Relaxed structures: ZnTe

The outermost plane of Te on both faces of a (10-10) film of ZnTe was replaced by O, S or Se. The film has 12 atoms in its cell. They relaxed, at the in-plane lattice that an earlier step gave it.

A (10-10) film of ZnTe, about 11 Å thick, relaxed in PBEsol (VASP):
12
Lattice="4.2694 0 0 0 7.0287 0 0 0 21.6274" pbc="T T F"
Te 2.135 4.326 6.24
Zn 2.135 6.685 7.116
Zn 0 3.689 7.611
Te 0 0.977 7.751
Te 0 4.463 10.141
Zn 0 0.068 10.247
Zn 2.135 3.582 11.381
Te 2.135 0.948 11.486
Te 2.135 4.492 13.876
Zn 2.135 0.175 14.017
Zn 0 3.17 14.512
Te 0 0.812 15.388

A (10-10) film of ZnTe, about 11 Å thick, with O for the outermost Te, relaxed in PBEsol (VASP):
12
Lattice="4.2694 0 0 0 7.0287 0 0 0 22.0999" pbc="T T F"
O 2.135 4.417 7.69
Zn 2.135 6.276 7.681
Te 0 0.858 7.778
Zn 0 3.829 8.018
Zn 0 0.224 10.343
Te 0 4.604 10.523
Te 2.135 1.089 11.577
Zn 2.135 3.738 11.757
Zn 2.135 0.315 14.082
Te 2.135 4.372 14.322
O 0 0.902 14.41
Zn 0 2.762 14.419

A (10-10) film of ZnTe, about 11 Å thick, with S for the outermost Te, relaxed in PBEsol (VASP):
12
Lattice="4.2694 0 0 0 7.0287 0 0 0 22.0999" pbc="T T F"
S 2.135 4.359 7.037
Zn 2.135 6.533 7.476
Te 0 0.947 7.863
Zn 0 3.723 7.927
Zn 0 0.132 10.4
Te 0 4.513 10.46
Te 2.135 0.998 11.64
Zn 2.135 3.646 11.7
Zn 2.135 0.209 14.173
Te 2.135 4.462 14.237
Zn 0 3.019 14.624
S 0 0.845 15.063

A (10-10) film of ZnTe, about 11 Å thick, with Se for the outermost Te, relaxed in PBEsol (VASP):
12
Lattice="4.2694 0 0 0 7.0287 0 0 0 22.0999" pbc="T T F"
Se 2.135 4.339 6.794
Zn 2.135 6.591 7.42
Te 0 0.96 7.908
Zn 0 3.712 7.896
Zn 0 0.11 10.43
Te 0 4.495 10.428
Te 2.135 0.981 11.672
Zn 2.135 3.625 11.67
Zn 2.135 0.198 14.204
Te 2.135 4.475 14.192
Zn 0 3.076 14.68
Se 0 0.825 15.306
